Relaxed structures: Mg2LaPt2

In Mg2LaPt2, every Pt atom was replaced by Cu, Pd or Ag. Each began in the structure of Mg2LaPt2, and the atoms and the lattice relaxed within its symmetry.

Mg2LaPt2 (I4/mmm), relaxed in rVV10 (VASP):
{"group": "I4/mmm", "cell": {"a": 4.163, "c": 12.633}, "sites": [["La", "2a", 0, 0, 0], ["Mg", "4d", 0, 0.5, 0.25], ["Pt", "4e", 0, 0, 0.3888]]}

Mg2LaPt2 (I4/mmm), relaxed in SCAN+rVV10 (VASP):
{"group": "I4/mmm", "cell": {"a": 4.108, "c": 12.193}, "sites": [["La", "2a", 0, 0, 0], ["Mg", "4d", 0, 0.5, 0.25], ["Pt", "4e", 0, 0, 0.39]]}

Mg2LaPt2 (I4/mmm), relaxed in r2SCAN+SOC (our DFT code):
{"group": "I4/mmm", "cell": {"a": 4.127, "c": 12.378}, "sites": [["La", "2a", 0, 0, 0], ["Mg", "4d", 0, 0.5, 0.25], ["Pt", "4e", 0, 0, 0.3903]]}

Mg2LaPt2 (I4/mmm), relaxed in HSE03 (our DFT code):
{"group": "I4/mmm", "cell": {"a": 4.118, "c": 12.506}, "sites": [["La", "2a", 0, 0, 0], ["Mg", "4d", 0, 0.5, 0.25], ["Pt", "4e", 0, 0, 0.3902]]}

Mg2LaCu2 (I4/mmm), relaxed in PBEsol (our DFT code):
{"group": "I4/mmm", "cell": {"a": 4.104, "c": 12.149}, "sites": [["Cu", "4e", 0, 0, 0.399], ["La", "2a", 0, 0, 0], ["Mg", "4d", 0, 0.5, 0.25]]}

Mg2LaCu2 (I4/mmm), relaxed in r2SCAN+SOC (our DFT code):
{"group": "I4/mmm", "cell": {"a": 4.147, "c": 12.246}, "sites": [["Cu", "4e", 0, 0, 0.3986], ["La", "2a", 0, 0, 0], ["Mg", "4d", 0, 0.5, 0.25]]}

Mg2LaCu2 (I4/mmm), relaxed in HSE06 (our DFT code):
{"group": "I4/mmm", "cell": {"a": 4.14, "c": 12.594}, "sites": [["Cu", "4e", 0, 0, 0.3987], ["La", "2a", 0, 0, 0], ["Mg", "4d", 0, 0.5, 0.25]]}

Mg2LaCu2 (I4/mmm), relaxed in HSE03 (our DFT code):
{"group": "I4/mmm", "cell": {"a": 4.15, "c": 12.55}, "sites": [["Cu", "4e", 0, 0, 0.3985], ["La", "2a", 0, 0, 0], ["Mg", "4d", 0, 0.5, 0.25]]}

Mg2LaPd2 (I4/mmm), relaxed in rVV10 (VASP):
{"group": "I4/mmm", "cell": {"a": 4.199, "c": 12.528}, "sites": [["La", "2a", 0, 0, 0], ["Mg", "4d", 0, 0.5, 0.25], ["Pd", "4e", 0, 0, 0.3892]]}

Mg2LaPd2 (I4/mmm), relaxed in r2SCAN+SOC (our DFT code):
{"group": "I4/mmm", "cell": {"a": 4.165, "c": 12.386}, "sites": [["La", "2a", 0, 0, 0], ["Mg", "4d", 0, 0.5, 0.25], ["Pd", "4e", 0, 0, 0.3902]]}

Mg2LaPd2 (I4/mmm), relaxed in HSE06 (our DFT code):
{"group": "I4/mmm", "cell": {"a": 4.19, "c": 12.337}, "sites": [["La", "2a", 0, 0, 0], ["Mg", "4d", 0, 0.5, 0.25], ["Pd", "4e", 0, 0, 0.389]]}

Mg2LaPd2 (I4/mmm), relaxed in HSE03 (our DFT code):
{"group": "I4/mmm", "cell": {"a": 4.193, "c": 12.334}, "sites": [["La", "2a", 0, 0, 0], ["Mg", "4d", 0, 0.5, 0.25], ["Pd", "4e", 0, 0, 0.389]]}

Mg2LaAg2 (I4/mmm), relaxed in PBEsol (our DFT code):
{"group": "I4/mmm", "cell": {"a": 4.251, "c": 12.813}, "sites": [["Ag", "4e", 0, 0, 0.3928], ["La", "2a", 0, 0, 0], ["Mg", "4d", 0, 0.5, 0.25]]}

Mg2LaAg2 (I4/mmm), relaxed in SCAN+rVV10 (VASP):
{"group": "I4/mmm", "cell": {"a": 4.27, "c": 12.713}, "sites": [["Ag", "4e", 0, 0, 0.3907], ["La", "2a", 0, 0, 0], ["Mg", "4d", 0, 0.5, 0.25]]}

Mg2LaAg2 (I4/mmm), relaxed in r2SCAN+SOC (our DFT code):
{"group": "I4/mmm", "cell": {"a": 4.304, "c": 12.877}, "sites": [["Ag", "4e", 0, 0, 0.3919], ["La", "2a", 0, 0, 0], ["Mg", "4d", 0, 0.5, 0.25]]}

Mg2LaAg2 (I4/mmm), relaxed in HSE06 (our DFT code):
{"group": "I4/mmm", "cell": {"a": 4.276, "c": 13.254}, "sites": [["Ag", "4e", 0, 0, 0.3934], ["La", "2a", 0, 0, 0], ["Mg", "4d", 0, 0.5, 0.25]]}

Mg2LaAg2 (I4/mmm), relaxed in HSE03 (our DFT code):
{"group": "I4/mmm", "cell": {"a": 4.285, "c": 13.222}, "sites": [["Ag", "4e", 0, 0, 0.3932], ["La", "2a", 0, 0, 0], ["Mg", "4d", 0, 0.5, 0.25]]}

Mg2LaCu2 (I4/mmm), held on the lattice of Mg2LaPt2, relaxed in r2SCAN (our DFT code):
{"group": "I4/mmm", "cell": {"a": 4.124, "c": 12.424}, "sites": [["Cu", "4e", 0, 0, 0.399], ["La", "2a", 0, 0, 0], ["Mg", "4d", 0, 0.5, 0.25]]}

Mg2LaCu2 (I4/mmm), held on the lattice of Mg2LaPt2, relaxed in PBEsol (our DFT code):
{"group": "I4/mmm", "cell": {"a": 4.077, "c": 12.444}, "sites": [["Cu", "4e", 0, 0, 0.3999], ["La", "2a", 0, 0, 0], ["Mg", "4d", 0, 0.5, 0.25]]}

Mg2LaCu2 (I4/mmm), held on the lattice of Mg2LaPt2, relaxed in r2SCAN+SOC (our DFT code):
{"group": "I4/mmm", "cell": {"a": 4.127, "c": 12.378}, "sites": [["Cu", "4e", 0, 0, 0.399], ["La", "2a", 0, 0, 0], ["Mg", "4d", 0, 0.5, 0.25]]}

Mg2LaCu2 (I4/mmm), held on the lattice of Mg2LaPt2, relaxed in HSE06 (our DFT code):
{"group": "I4/mmm", "cell": {"a": 4.113, "c": 12.513}, "sites": [["Cu", "4e", 0, 0, 0.3985], ["La", "2a", 0, 0, 0], ["Mg", "4d", 0, 0.5, 0.25]]}

Mg2LaCu2 (I4/mmm), held on the lattice of Mg2LaPt2, relaxed in HSE03 (our DFT code):
{"group": "I4/mmm", "cell": {"a": 4.118, "c": 12.506}, "sites": [["Cu", "4e", 0, 0, 0.3984], ["La", "2a", 0, 0, 0], ["Mg", "4d", 0, 0.5, 0.25]]}
